Relaxed structures: Sr2FeVO6

In Sr2FeVO6, every Sr atom was replaced by Mg or Mn. Each began in the structure of Sr2FeVO6, and the atoms and the lattice relaxed within its symmetry.

Sr2FeVO6 (P4/mmm), spin-polarized, unstable to distortion according to a learned potential, relaxed in PBEsol (GPAW):
{"group": "P4/mmm", "cell": {"a": 3.822, "c": 7.613}, "sites": [["Fe", "1c", 0.5, 0.5, 0], ["O", "2e", 0, 0.5, 0.5], ["O", "2f", 0, 0.5, 0], ["O", "2h", 0.5, 0.5, 0.2563], ["Sr", "2g", 0, 0, 0.2412], ["V", "1d", 0.5, 0.5, 0.5]]}

Mg2FeVO6 (P4/mmm), spin-polarized, unstable to distortion according to a learned potential, relaxed in PBEsol (GPAW):
{"group": "P4/mmm", "cell": {"a": 3.713, "c": 7.356}, "sites": [["Fe", "1c", 0.5, 0.5, 0], ["Mg", "2g", 0, 0, 0.2139], ["O", "2e", 0, 0.5, 0.5], ["O", "2f", 0, 0.5, 0], ["O", "2h", 0.5, 0.5, 0.2497], ["V", "1d", 0.5, 0.5, 0.5]]}
